Relaxed structures: CdS

Hydrostatic pressure was applied to CdS. The atoms and the lattice relaxed at each pressure.

CdS (P63mc), at 1.5 GPa, relaxed in PBEsol (VASP):
{"group": "P6_3mc", "cell": {"a": 4.098, "c": 6.671}, "sites": [["Cd", "2b", "1/3", "2/3", 0.0003], ["S", "2b", "1/3", "2/3", 0.3767]]}

CdS (P63mc), at 1.5 GPa, relaxed in LDA (GPAW):
{"group": "P6_3mc", "cell": {"a": 4.039, "c": 6.586}, "sites": [["Cd", "2b", "1/3", "2/3", 0.0006], ["S", "2b", "1/3", "2/3", 0.3764]]}

CdS (P63mc), at 3 GPa, relaxed in PBEsol (VASP):
{"group": "P6_3mc", "cell": {"a": 4.069, "c": 6.627}, "sites": [["Cd", "2b", "1/3", "2/3", 0.0004], ["S", "2b", "1/3", "2/3", 0.3766]]}

CdS (P63mc), at 3 GPa, relaxed in LDA (GPAW):
{"group": "P6_3mc", "cell": {"a": 4.012, "c": 6.547}, "sites": [["Cd", "2b", "1/3", "2/3", 0.0007], ["S", "2b", "1/3", "2/3", 0.3763]]}

CdS (P63mc), at 4.5 GPa, relaxed in PBEsol (VASP):
{"group": "P6_3mc", "cell": {"a": 4.042, "c": 6.587}, "sites": [["Cd", "2b", "1/3", "2/3", 0.0005], ["S", "2b", "1/3", "2/3", 0.3765]]}

CdS (P63mc), at 4.5 GPa, relaxed in LDA (GPAW):
{"group": "P6_3mc", "cell": {"a": 3.988, "c": 6.512}, "sites": [["Cd", "2b", "1/3", "2/3", 0.0008], ["S", "2b", "1/3", "2/3", 0.3762]]}

CdS (P63mc), at 6 GPa, relaxed in LDA (GPAW):
{"group": "P6_3mc", "cell": {"a": 3.965, "c": 6.481}, "sites": [["Cd", "2b", "1/3", "2/3", 0.001], ["S", "2b", "1/3", "2/3", 0.376]]}
